Relaxed structures: In2Al5As7

In In2Al5As7, every As atom was replaced by P or Sb. Each began in the structure of In2Al5As7, and the atoms and the lattice relaxed within its symmetry.

In2Al5As7 (I-4m2), relaxed in r2SCAN:
{"group": "I-4m2", "cell": {"a": 4.097, "c": 40.609}, "sites": [["Al", "2a", 0, 0, 0], ["Al", "4e", 0, 0, 0.1472], ["Al", "4e", 0, 0, 0.2842], ["As", "2d", 0, 0.5, 0.75], ["As", "4f", 0, 0.5, 0.0337], ["As", "4f", 0, 0.5, 0.1815], ["As", "4f", 0, 0.5, 0.6136], ["In", "4e", 0, 0, 0.4264]]}

In2Al5P7 (I-4m2), relaxed in r2SCAN:
{"group": "I-4m2", "cell": {"a": 3.956, "c": 39.214}, "sites": [["Al", "2a", 0, 0, 0], ["Al", "4e", 0, 0, 0.1474], ["Al", "4e", 0, 0, 0.2842], ["In", "4e", 0, 0, 0.4263], ["P", "2d", 0, 0.5, 0.75], ["P", "4f", 0, 0.5, 0.0336], ["P", "4f", 0, 0.5, 0.1816], ["P", "4f", 0, 0.5, 0.6138]]}

In2Al5Sb7 (I-4m2), relaxed in r2SCAN:
{"group": "I-4m2", "cell": {"a": 4.442, "c": 43.971}, "sites": [["Al", "2a", 0, 0, 0], ["Al", "4e", 0, 0, 0.1464], ["Al", "4e", 0, 0, 0.2845], ["In", "4e", 0, 0, 0.4268], ["Sb", "2d", 0, 0.5, 0.75], ["Sb", "4f", 0, 0.5, 0.0342], ["Sb", "4f", 0, 0.5, 0.1809], ["Sb", "4f", 0, 0.5, 0.6123]]}

In2Al5P7 (I-4m2), held on the lattice of In2Al5As7, relaxed in r2SCAN:
{"group": "I-4m2", "cell": {"a": 4.097, "c": 40.609}, "sites": [["Al", "2a", 0, 0, 0], ["Al", "4e", 0, 0, 0.1473], ["Al", "4e", 0, 0, 0.2842], ["In", "4e", 0, 0, 0.4263], ["P", "2d", 0, 0.5, 0.75], ["P", "4f", 0, 0.5, 0.0337], ["P", "4f", 0, 0.5, 0.1816], ["P", "4f", 0, 0.5, 0.6137]]}
